Crystal record: Nb4V2CN (P-3m1)

Nb4V2CN was built from Ti4V2CN (P-3m1; itself made from Ti4Al2CN by substitution) by replacing Ti by Nb.

r2SCAN: meta-GGA DFT (our DFT code), gave the structure
HSE06: hybrid DFT (our DFT code), relaxed for itself
PBEsol: plane-wave DFT (our DFT code), relaxed for itself

Computing times, on virtual CPUs of a shared AMD EPYC server
Method | k-points | One run
r2SCAN (our DFT code) | 16×16×3 | 2.1 min on 1 CPU
r2SCAN (VASP) | 16×16×3 | not given
PBEsol (our DFT code) | 16×16×3 | 68 s on 1 CPU
HSE06 (our DFT code) | 13×13×3 | 2 min on 12 CPUs
PBEsol+DMFT (w2dynamics) | 14×14×4 | not given
One run is the wall time to compute the 8-atom cell from scratch, at fixed geometry with those k-points, plus any analysis of its bands, orbitals and charges, which differs between methods. DMFT's k-points and times are for primitive cells, which can have fewer atoms, and one run covers its bands and all the iterations of its loop.

A machine-learned potential finds that this structure, once disturbed, distorts and gains at least 38 meV per atom. r2SCAN tends to overstate a metal's moments. The formation energy's elemental references include diamond-cubic C. HSE06 tends to make a metal's bands too wide and its moments too large, so a GGA is often nearer to measurement. The density of states is a broadened average over interpolated bands, and can be 20% or more from the value at the Fermi level itself. Bulk Nb4V2CN was computed with parallel spins. At its relaxed geometry under PBEsol, one antiparallel start ends within 15 meV per magnetic atom, so the true order is left open. That test may not hold for r2SCAN, which finds much larger moments.

The crystal is trigonal (P-3m1). Its primitive cell in POSCAR format:
Nb4V2CN
1.0
3.0742 0 0
-1.5371 2.6624 0
0 0 13.9962
C N Nb V
1 1 4 2
Direct
0 0 0
0 0 0.5
0.6667 0.3333 0.4086
0.3333 0.6667 0.5914
0.3333 0.6667 0.9086
0.6667 0.3333 0.0914
0.6667 0.3333 0.7482
0.3333 0.6667 0.2518

At 0 K, the machine-learned potential MACE-MPA-0 finds it unstable, with imaginary vibration at the zone centre (down to 65i cm⁻¹).

Formation energy (eV/atom): r2SCAN gives −0.384, HSE06 gives −0.466, PBEsol gives −0.313
Spin moment per atom (μB): r2SCAN gives 0.48, HSE06 gives 0.54, PBEsol gives 0.16
Volume per atom (Å³): r2SCAN gives 14.32, HSE06 gives 14.25, PBEsol gives 13.80
Density of states at E_F (states/eV per atom): r2SCAN gives 0.60, HSE06 gives 0.43, PBEsol gives 1.12

It has no band gap in r2SCAN, and the states at the Fermi level are mainly Nb d and V d. It has none in HSE06 either. Dynamical mean-field theory (PBEsol+DMFT in w2dynamics; U = 3.1 eV and J = 0.48 eV on Nb d; U = 5.8 eV and J = 0.64 eV on V d; a static U of 6 eV on N p) describes the paramagnet at 600 K. Such results depend on U and J, and some true Mott insulators stay metals. The paramagnet is a metal whose quasiparticles are damped, so its mass enhancement is rough. It has a mass enhancement of 1.9 and unscreened d moments of up to 1.2 μB.